Crystal record: CdPb4S2Se3 (Imm2)

CdPb4S2Se3 was derived from CdHg4S2Se3 (Imm2; itself made from CdHg4Se5 by substitution) by replacing Hg by Pb.

How was it computed?
We optimised the atoms and lattice with plane-wave r2SCAN in our DFT code, keeping the symmetry. For comparison we relaxed it with the hybrid HSE06 (our DFT code) and PBEsol (our DFT code).

Computing times, on virtual CPUs of a shared AMD EPYC server
Method | k-points | One run
r2SCAN (our DFT code) | 7×7×7 | 3.5 min on 2 CPUs
PBEsol (our DFT code) | 7×7×7 | 3.4 min on 1 CPU
mBEEF (VASP) | 7×7×7 | not given
r2SCAN+SOC (our DFT code) | 7×7×7 | 2.7 min on 8 CPUs
HSE12s+SOC (our DFT code) | 4×4×4 | 5.6 min on 16 CPUs
HSE06 (our DFT code) | 7×7×7 | 2 min on 16 CPUs
One run is the wall time to compute the 10-atom cell from scratch, at fixed geometry with those k-points, plus any analysis of its bands, orbitals and charges, which differs between methods.

A machine-learned potential finds that this structure, once disturbed, distorts and gains at least 108 meV per atom. Spin-orbit coupling is left out of the properties listed below, though the crystal holds Pb. The formation energy's elemental references include the S8 molecule.

What does the calculation predict?
Property | r2SCAN | HSE06 | PBEsol
Band gap (eV) | 0.93 | 1.29 | 0.62
Formation energy (eV/atom) | −0.489 | −0.436 | −0.328
Volume per atom (Å³) | 35.90 | 36.10 | 34.96
Harmonic-mean electron mass (m_e) | 0.701 | 0.690 | n/a

In r2SCAN the gap is nearly direct; the valence edge is mainly Se p and S p; the conduction edge is mainly Pb p. Local-orbital LDA in the program CP2K has no result, as its cell changes shape by over a third as it relaxes.

What is known of its stability?
At 0 K, r2SCAN finds it unstable, with imaginary vibration at the zone centre (down to 46i cm⁻¹).

Where are the atoms?
data_CdPb4S2Se3
_symmetry_space_group_name_H-M 'Imm2'
_symmetry_Int_Tables_number 44
_cell_length_a 4.583
_cell_length_b 4.597
_cell_length_c 34.074
_cell_angle_alpha 90
_cell_angle_beta 90
_cell_angle_gamma 90
loop_
_atom_site_label
_atom_site_fract_x
_atom_site_fract_y
_atom_site_fract_z
S1 0 0.5 0.2528
S2 0.5 0 0.3526
Se1 0.5 0 0.1484
Se2 0 0.5 0.0394
Se3 0 0.5 0.457
Cd1 0 0 0.4981
Pb1 0 0 0.9024
Pb2 0 0 0.3027
Pb3 0 0 0.7029
Pb4 0 0 0.0937